Relaxed structures: CsRb

Films of CsRb with (010) faces were cut to different thicknesses. Each has the bulk's composition, and bare surfaces. Indices refer to the conventional cell of the ordered crystal (P21/m). The in-plane lattice was held at the bulk's, and all atoms relaxed.

CsRb (P21/m), relaxed in PBEsol (VASP):
{"group": "P2_1/m", "cell": {"a": 5.05, "b": 8.376, "c": 9.178, "beta": 96.18}, "sites": [["Cs", "2e", 0.411, 0.75, 0.1473], ["Rb", "2e", 0.0676, 0.25, 0.3631]]}

The (010) surface of CsRb (P21/m), 8.4 Å film, relaxed in PBEsol (VASP):
4
Lattice="9.1588 0.0016 0 -0.5308 5.0235 0 0 0 17.1937" pbc="T T F"
Cs 1.142 2.281 6.39
Rb 5.477 4.752 6.688
Rb 3.151 0.273 10.506
Cs 7.486 2.744 10.804

The (010) surface of CsRb (P21/m), 12.6 Å film, relaxed in PBEsol (VASP):
6
Lattice="9.1588 0.0016 0 -0.5308 5.0235 0 0 0 21.3874" pbc="T T F"
Cs 1.16 2.177 6.458
Rb 5.408 4.775 6.605
Rb 3.158 0.151 10.694
Cs 7.422 2.724 10.694
Rb 5.408 4.775 14.783
Cs 1.16 2.177 14.929

The (010) surface of CsRb (P21/m), 16.8 Å film, relaxed in PBEsol (VASP):
8
Lattice="9.1588 0.0016 0 -0.5308 5.0235 0 0 0 25.5811" pbc="T T F"
Cs 1.158 2.234 6.45
Rb 5.422 4.81 6.59
Rb 3.2 0.175 10.631
Cs 7.408 2.804 10.714
Cs 1.22 2.221 14.867
Rb 5.428 4.85 14.95
Rb 3.206 0.215 18.991
Cs 7.47 2.791 19.131

The (010) surface of CsRb (P21/m), 21.0 Å film, relaxed in PBEsol (VASP):
10
Lattice="9.1588 0.0016 0 -0.5308 5.0235 0 0 0 29.7748" pbc="T T F"
Cs 1.148 2.222 6.426
Rb 5.422 4.791 6.568
Rb 3.198 0.17 10.635
Cs 7.427 2.787 10.706
Cs 1.208 2.104 14.887
Rb 5.374 4.786 14.887
Rb 3.198 0.17 19.14
Cs 7.427 2.787 19.068
Rb 5.422 4.791 23.206
Cs 1.148 2.222 23.349
